Relaxed structures: TaRh

Films of TaRh with (001) faces were cut to different thicknesses. Each has the bulk's composition, and bare surfaces. Indices refer to the conventional cell of the ordered crystal (Pmma). The in-plane lattice was held at the bulk's, and all atoms relaxed.

TaRh (Pmma), relaxed in PBEsol:
{"group": "Pmma", "cell": {"a": 13.617, "b": 2.839, "c": 4.778}, "sites": [["Rh", "2f", 0.25, 0.5, 0.5434], ["Rh", "4j", 0.0822, 0.5, 0.1772], ["Ta", "2e", 0.25, 0, 0.0562], ["Ta", "4i", 0.0851, 0, 0.6759]]}

The (001) surface of TaRh (Pmma), 4.8 Å film, relaxed in PBEsol:
12
Lattice="13.6173 0 0 0 2.8392 0 0 0 17.2605" pbc="T T F"
Rh 3.404 1.42 7.24
Rh 7.943 1.42 7.24
Rh 12.483 1.42 7.24
Ta 1.135 0 7.745
Ta 5.674 0 7.745
Ta 10.213 0 7.745
Ta 3.404 0 9.515
Ta 7.943 0 9.515
Ta 12.483 0 9.515
Rh 1.135 1.42 10.02
Rh 5.674 1.42 10.02
Rh 10.213 1.42 10.02

The (001) surface of TaRh (Pmma), 4.8 Å film, relaxed in r2SCAN:
12
Lattice="13.6892 0 0 0 2.8541 0 0 0 17.2605" pbc="T T F"
Rh 3.422 1.427 7.238
Rh 7.985 1.427 7.238
Rh 12.548 1.427 7.238
Ta 1.141 0 7.74
Ta 5.704 0 7.74
Ta 10.267 0 7.74
Ta 3.422 0 9.52
Ta 7.985 0 9.52
Ta 12.548 0 9.52
Rh 1.141 1.427 10.022
Rh 5.704 1.427 10.022
Rh 10.267 1.427 10.022

The (001) surface of TaRh (Pmma), 9.6 Å film, relaxed in PBEsol:
24
Lattice="13.6173 0 0 0 2.8392 0 0 0 22.0426" pbc="T T F"
Ta 10.213 0 6.803
Rh 7.95 1.42 7.284
Rh 12.476 1.42 7.284
Ta 1.168 0 7.74
Ta 5.641 0 7.74
Rh 3.404 1.42 8.232
Rh 10.213 1.42 9.037
Ta 7.997 0 9.562
Ta 12.429 0 9.562
Rh 1.09 1.42 10.071
Rh 5.719 1.42 10.071
Ta 3.404 0 10.485
Ta 10.213 0 11.557
Rh 7.898 1.42 11.972
Rh 12.528 1.42 11.972
Ta 1.188 0 12.481
Ta 5.621 0 12.481
Rh 3.404 1.42 13.006
Rh 10.213 1.42 13.811
Ta 7.977 0 14.303
Ta 12.449 0 14.303
Rh 1.141 1.42 14.759
Rh 5.667 1.42 14.759
Ta 3.404 0 15.24

The (001) surface of TaRh (Pmma), 9.6 Å film, relaxed in r2SCAN:
24
Lattice="13.6892 0 0 0 2.8541 0 0 0 22.0426" pbc="T T F"
Ta 10.267 0 6.834
Rh 7.986 1.427 7.314
Rh 12.548 1.427 7.314
Ta 1.18 0 7.678
Ta 5.665 0 7.678
Rh 3.422 1.427 8.159
Rh 10.267 1.427 9.074
Ta 8.047 0 9.598
Ta 12.487 0 9.598
Rh 1.093 1.427 10.014
Rh 5.752 1.427 10.014
Ta 3.422 0 10.42
Ta 10.267 0 11.622
Rh 7.937 1.427 12.029
Rh 12.596 1.427 12.029
Ta 1.202 0 12.445
Ta 5.643 0 12.445
Rh 3.422 1.427 12.968
Rh 10.267 1.427 13.883
Ta 8.024 0 14.365
Ta 12.509 0 14.365
Rh 1.141 1.427 14.729
Rh 5.703 1.427 14.729
Ta 3.422 0 15.209

The (001) surface of TaRh (Pmma), 14.3 Å film, relaxed in PBEsol:
36
Lattice="13.6173 0 0 0 2.8392 0 0 0 26.8247" pbc="T T F"
Ta 10.213 0 6.739
Rh 7.919 1.42 7.236
Rh 12.507 1.42 7.236
Ta 1.201 0 7.776
Ta 5.607 0 7.776
Rh 3.404 1.42 8.335
Rh 10.213 1.42 8.956
Ta 7.975 0 9.504
Ta 12.451 0 9.504
Rh 1.098 1.42 10.104
Rh 5.711 1.42 10.104
Ta 3.404 0 10.633
Ta 10.213 0 11.4
Rh 7.917 1.42 11.903
Rh 12.509 1.42 11.903
Ta 1.173 0 12.53
Ta 5.636 0 12.53
Rh 3.404 1.42 13.142
Rh 10.213 1.42 13.682
Ta 7.982 0 14.295
Ta 12.444 0 14.295
Rh 1.108 1.42 14.921
Rh 5.701 1.42 14.921
Ta 3.404 0 15.424
Ta 10.213 0 16.192
Rh 7.907 1.42 16.72
Rh 12.519 1.42 16.72
Ta 1.167 0 17.321
Ta 5.642 0 17.321
Rh 3.404 1.42 17.868
Rh 10.213 1.42 18.49
Ta 8.01 0 19.049
Ta 12.416 0 19.049
Rh 1.111 1.42 19.588
Rh 5.698 1.42 19.588
Ta 3.404 0 20.085

The (001) surface of TaRh (Pmma), 14.3 Å film, relaxed in r2SCAN:
36
Lattice="13.6892 0 0 0 2.8541 0 0 0 26.8247" pbc="T T F"
Ta 10.267 0 6.745
Rh 7.946 1.427 7.253
Rh 12.588 1.427 7.253
Ta 1.233 0 7.697
Ta 5.612 0 7.697
Rh 3.422 1.427 8.278
Rh 10.267 1.427 8.975
Ta 8.022 0 9.508
Ta 12.511 0 9.508
Rh 1.096 1.427 10.036
Rh 5.749 1.427 10.036
Ta 3.422 0 10.599
Ta 10.267 0 11.46
Rh 7.967 1.427 11.898
Rh 12.566 1.427 11.898
Ta 1.168 0 12.503
Ta 5.677 0 12.503
Rh 3.422 1.427 13.101
Rh 10.267 1.427 13.723
Ta 8.013 0 14.322
Ta 12.521 0 14.322
Rh 1.123 1.427 14.926
Rh 5.722 1.427 14.926
Ta 3.422 0 15.365
Ta 10.267 0 16.226
Rh 7.94 1.427 16.789
Rh 12.593 1.427 16.789
Ta 1.178 0 17.317
Ta 5.667 0 17.317
Rh 3.422 1.427 17.85
Rh 10.267 1.427 18.547
Ta 8.077 0 19.127
Ta 12.456 0 19.127
Rh 1.101 1.427 19.572
Rh 5.743 1.427 19.572
Ta 3.422 0 20.08
